Tetragonal Al4P2AsSb from first principles

This crystal was modelled from In4P2AsSb (P-4m2; itself made from In2PAs by substitution) by replacing In by Al.

Our DFT code relaxed the cell in r2SCAN, with our DFT code's soft PAW datasets, plane waves to 500 eV, Gaussian smearing of 0.02 eV. That geometry also served for the hybrid HSE06 (VASP).

Computing times, on virtual CPUs of a shared AMD EPYC server
Method | k-points | One run
r2SCAN (our DFT code) | 7×7×3 | 31 s on 1 CPU
MGGAC (VASP) | 7×7×3 | not given
r2SCAN+D4 (VASP) | 7×7×3 | not given
HSE06 (VASP) | 4×4×2 | not given
sX-LDA (VASP) | 4×4×2 | not given
One run is the wall time to compute the 8-atom cell from scratch, at fixed geometry with those k-points, plus any analysis of its bands, orbitals and charges, which differs between methods.

Spin-orbit coupling is left out of the properties listed below, though the crystal holds Sb. The formation energy's elemental references include orthorhombic P. For the thermal conductivity, force constants were fitted to randomly displaced supercells, with k-meshes of their own, for the phonons' Boltzmann equation with three-phonon, four-phonon and isotope scattering. The crystal is perfect, ordered and at its 0 K volume, and conduction and scattering by electrons are left out. With r2SCAN or PBEsol, half of about 90 measured crystals came within a fifth and nine in ten within a factor of 2, not counting the softest and most anharmonic, for which no value is given. A random alloy can conduct several times less than an ordered one, and tens of times less if its masses differ widely. A learned potential lacks long-range dipole forces, and is typically 10 to 25% from DFT.

Band gap (eV): r2SCAN gives 1.03, HSE06 gives 1.35
Formation energy (eV/atom): r2SCAN gives −0.551
Volume per atom (Å³): r2SCAN gives 23.14
Mean lattice thermal conductivity at 300 K (W/(m K)): r2SCAN gives 38.9

In r2SCAN the gap is indirect; the valence edge is mainly Sb p and Al p; the conduction edge is mainly Al p. The machine-learned potential PET-OMat-S disagrees on the mean lattice thermal conductivity at 300 K, giving 26.5 W/(m K). PBEsol in our DFT code disagrees on the formation energy, giving −0.386 eV/atom.

At 0 K, r2SCAN finds no imaginary vibration at the zone centre.

Tetragonal, P-4m2 (No. 115), with a = 4.029 Å, c = 11.400 Å
P 2e (0, 0, 0.2606)
As 1c (1/2, 1/2, 1/2)
Al 2g (1/2, 0, 0.3764), 2g (0, 1/2, 0.1446)
Sb 1b (1/2, 1/2, 0)